Relaxed structures: SiO2

Biaxial strain was applied to SiO2 in the (10-10) plane. Positive strain is tensile. The atoms and the rest of the lattice relaxed, so that the only stress is the imposed one.

SiO2 (P6222), unstable to distortion according to a learned potential, relaxed in PBEsol (VASP):
{"group": "P6_222", "cell": {"a": 5.086, "c": 5.566}, "sites": [["O", "6j", 0.208, 0.416, 0.5], ["Si", "3c", 0, 0.5, "2/3"]]}

SiO2 (P6222), -3% biaxial strain in the (10-10) plane, relaxed in PBEsol (VASP):
{"group": "C222", "cell": {"a": 4.934, "b": 9.082, "c": 5.399}, "sites": [["O", "4h", 0, 0.2049, 0.5], ["O", "8l", 0.1924, 0.3951, 0.1639], ["Si", "2b", 0, 0.5, 0], ["Si", "4k", 0.25, 0.25, 0.327]]}

SiO2 (P6222), -1.5% biaxial strain in the (10-10) plane, relaxed in PBEsol (VASP):
{"group": "C222", "cell": {"a": 5.01, "b": 8.946, "c": 5.483}, "sites": [["O", "4h", 0, 0.2064, 0.5], ["O", "8l", 0.1901, 0.3955, 0.1654], ["Si", "2b", 0, 0.5, 0], ["Si", "4k", 0.25, 0.25, 0.3303]]}

SiO2 (P6222), +1.5% biaxial strain in the (10-10) plane, relaxed in PBEsol (VASP):
{"group": "C222", "cell": {"a": 5.162, "b": 8.672, "c": 5.65}, "sites": [["O", "4h", 0, 0.2097, 0.5], ["O", "8l", 0.1862, 0.3965, 0.1678], ["Si", "2b", 0, 0.5, 0], ["Si", "4k", 0.25, 0.25, 0.3361]]}

SiO2 (P6222), +3% biaxial strain in the (10-10) plane, relaxed in PBEsol (VASP):
{"group": "C222", "cell": {"a": 5.239, "b": 8.533, "c": 5.733}, "sites": [["O", "4g", 0, 0.2114, 0], ["O", "8l", 0.1845, 0.3971, 0.6689], ["Si", "2c", 0, 0.5, 0.5], ["Si", "4k", 0.25, 0.25, 0.8386]]}

SiO2 (P6222), +3% biaxial strain in the (10-10) plane, other dimensions held, relaxed in PBEsol (VASP):
{"group": "C222", "cell": {"a": 5.239, "b": 8.809, "c": 5.733}, "sites": [["O", "4g", 0, 0.2132, 0], ["O", "8l", 0.1807, 0.3945, 0.6676], ["Si", "2c", 0, 0.5, 0.5], ["Si", "4k", 0.25, 0.25, 0.8358]]}
